Monoclinic Y6SiS5 from first principles

The starting structure is a calculated one from the Alexandria database (agm006120730).

Method
We optimised the atoms and lattice with plane-wave r2SCAN in our DFT code, keeping the symmetry. We then ran M11-L (VASP) on the result. For comparison we relaxed it with PBEsol (our DFT code) and the machine-learned potential PET-OMat-S.

Computing times, on virtual CPUs of a shared AMD EPYC server
Method | k-points | One run
r2SCAN (our DFT code) | 5×5×5 | 59 s on 1 CPU
r2SCAN (VASP) | 5×5×5 | not given
PBEsol (our DFT code) | 5×5×5 | 39 s on 1 CPU
LAK (VASP) | 5×5×5 | not given
M11-L (VASP) | 5×5×5 | not given
TM (VASP) | 5×5×5 | not given
HSE06 (our DFT code) | 5×5×5 | 42 s on 6 CPUs
PET-OMat-S | n/a | under 1 s on 1 CPU
One run is the wall time to compute the 12-atom cell from scratch, at fixed geometry with those k-points, plus any analysis of its bands, orbitals and charges, which differs between methods.

The formation energy's elemental references include the S8 molecule. M11-L is a meta-GGA of the Minnesota family, with one local exchange at short range and another at long range. The density of states is a broadened average over interpolated bands, and can be 20% or more from the value at the Fermi level itself. The k-mesh alone can make changes of about 3% in the density of states, so its trend here is hardly resolved.

Properties
Method | Formation energy (eV/atom) | Bulk modulus (GPa) | Density of states within 0.4 eV of E_F (states/eV per atom) | Shear modulus (GPa)
r2SCAN | −2.122 | n/a | 0.37 | n/a
PBEsol | −1.966 | 95 | 0.37 | 55
PET-OMat-S | −1.853 | 84 | n/a | 44
M11-L | n/a | n/a | 0.43 | n/a

Stability
At 0 K, PBEsol finds no imaginary vibration at the zone centre.

Structure
The crystal is monoclinic (C2/m). Its primitive cell in extended XYZ format, in Å:
12
Lattice="3.4237 -5.9323 0.0003 3.4237 5.9323 0.0003 -2.2808 0 6.4638" pbc="T T T"
Si 0 0 0
S 2.283 0 3.232
S 3.424 -1.978 0
S 3.424 1.978 0
S 2.283 -3.941 3.232
S 2.283 3.941 3.232
Y -0.029 0 4.871
Y 4.595 0 1.593
Y 1.125 1.952 1.597
Y 3.441 -1.952 4.867
Y 3.441 1.952 4.867
Y 1.125 -1.952 1.597